Monoclinic Sr2Ca4TeSe4S from first principles

Sr2Ca4TeSe4S was derived from SrCa2Te3 (Immm) by replacing 83.3% of the Te by Se in an ordered pattern, then replacing 20% of the Se by S in an ordered pattern.

How was it computed?
The geometry is from r2SCAN (our DFT code, 500 eV cutoff) under symmetry constraints. Single-point runs followed with the hybrid HSE06 (VASP). Values from PBEsol (our DFT code) follow a separate relaxation.

Computing times, on virtual CPUs of a shared AMD EPYC server
Method | k-points | One run
r2SCAN (our DFT code) | 4×4×4 | 2.9 min on 1 CPU
PBEsol (our DFT code) | 4×4×4 | 2 min on 1 CPU
mTASK (VASP) | 4×4×4 | not given
HSE06 (VASP) | 2×2×2 | not given
DD-RSH-CAM+SOC (our DFT code) | 2×2×2 | 3.4 min on 4 CPUs
One run is the wall time to compute the 12-atom cell from scratch, at fixed geometry with those k-points, plus any analysis of its bands, orbitals and charges, which differs between methods. One run of DD-RSH-CAM+SOC (our DFT code) leaves out the run for its permittivity.

Spin-orbit coupling is left out of the properties listed below, though the crystal holds Te. The formation energy's elemental references include the S8 molecule.

Where are the atoms?
data_Sr2Ca4TeSe4S
_symmetry_space_group_name_H-M 'C2'
_symmetry_Int_Tables_number 5
_cell_length_a 7.457
_cell_length_b 12.916
_cell_length_c 7.456
_cell_angle_alpha 90
_cell_angle_beta 109.52
_cell_angle_gamma 90
loop_
_atom_site_label
_atom_site_fract_x
_atom_site_fract_y
_atom_site_fract_z
Ca1 0.2551 0.5865 0.2418
Ca2 0.2377 0.908 0.2418
Sr1 0.2485 0.2554 0.2427
S1 0 0.7501 0
Se1 0 0.2494 0.5
Se2 0 0.4259 0
Se3 0 0.9243 0.5
Se4 0 0.0762 0
Te1 0 0.5741 0.5

What does the calculation predict?
Property | Method and value
Band gap (eV) | r2SCAN gives 2.35, HSE06 gives 2.81, PBEsol gives 1.73
Formation energy (eV/atom) | r2SCAN gives −2.269, PBEsol gives −1.994
Volume per atom (Å³) | r2SCAN gives 28.20, PBEsol gives 27.19
Mean static permittivity | r2SCAN gives 11.6, PBEsol gives 12.5

In r2SCAN the gap is indirect; the valence edge is mainly Se p and Te p; the conduction edge is mainly Ca d and Sr d. mTASK in the program VASP disagrees on the band gap, giving 3.71 eV.

What is known of its stability?
At 0 K, r2SCAN finds no imaginary vibration at the zone centre.